Sm2Fe5Ni12 (R-3m)

The starting structure is that of Ce2Fe12Co5 (R-3m), with Ce replaced by Sm, Fe replaced by Ni, and Co replaced by Fe.

Method
VASP relaxed the atoms and the lattice in PBE, with PBE PAW potentials (Fe_pv, Ni_pv, Sm_3), a 520 eV cutoff, Gaussian smearing of 0.1 eV and 4×4×4 k-points along the computed cell's own vectors. The spins are collinear and spin–orbit coupling is left out, so no moment has an orbital part. An atom's moment is the part within a sphere round it, so the atoms' moments needn't add up to the cell's. In a test, such moments on V to Ni lay typically 0.2 to 0.4 μB from measured ordered moments.

Computing times, on virtual CPUs of a shared Intel Xeon server
Method | k-points | Work | Runs | Total CPU time
PBE (VASP) | 4×4×4 | 1 cell of 19 atoms, relaxed | 2 | 73 min
A total includes any relaxation, mostly from another method's geometry, and further runs for band edges, spin states, other properties or references, whose cells and meshes can differ.

The 4f electrons of Sm are frozen in the core, as in Sm³⁺, so no computed moment includes theirs. By Hund's rules the free ion has 0.71 μB, from spin and orbit together, and a crystal's field can lower that. The PBE formation energy is against the pure elements, each relaxed by the same method, and has no fitted corrections. In a test on known compounds, such values lay typically 0.05 eV per atom from measured enthalpies, and over 0.18 in one case of ten. It doesn't show whether the crystal is stable against other compounds.

Results
Property | Method and value
Net spin moment of the 19-atom cell, without the 4f electrons of Sm | PBE gives 17.44 μB
Formation energy | PBE gives −0.184 eV/atom
Volume | PBE gives 12.97 Å³ per atom

In PBE the state given has parallel spins, and no gap or one of under 0.1 eV. Its spins started with sizes of 3 μB on Fe and 1.5 μB on Ni. The crystal was relaxed from a start with parallel spins. No other order was tried, so the true one is left open. The relaxation kept the symmetry of the atoms and their starting spins. Any distortions of under 0.02 Å were then averaged out.

Structure
The crystal is trigonal (R-3m). Its 19-atom cell in POSCAR format:
Sm2Fe5Ni12
1.0
4.1842 2.4158 4.0646
-4.1842 2.4158 4.0646
0 -4.8315 4.0646
Fe Ni Sm
5 12 2
Direct
0 0.5 0
0 0 0.5
0.5 0 0
0.9047 0.9047 0.9047
0.0953 0.0953 0.0953
0.2921 0 0.7079
0.7079 0.2921 0
0 0.7079 0.2921
0.2921 0.7079 0
0 0.2921 0.7079
0.7079 0 0.2921
0.3418 0.8534 0.3418
0.3418 0.3418 0.8534
0.8534 0.3418 0.3418
0.6582 0.1466 0.6582
0.6582 0.6582 0.1466
0.1466 0.6582 0.6582
0.6529 0.6529 0.6529
0.3471 0.3471 0.3471

Spin moments in μB, without the 4f electrons of Sm, in the same order of atoms:
PBE: 2.45 2.45 2.45 2.64 2.64 0.53 0.53 0.53 0.53 0.53 0.53 0.46 0.46 0.46 0.46 0.46 0.46 −0.15 −0.15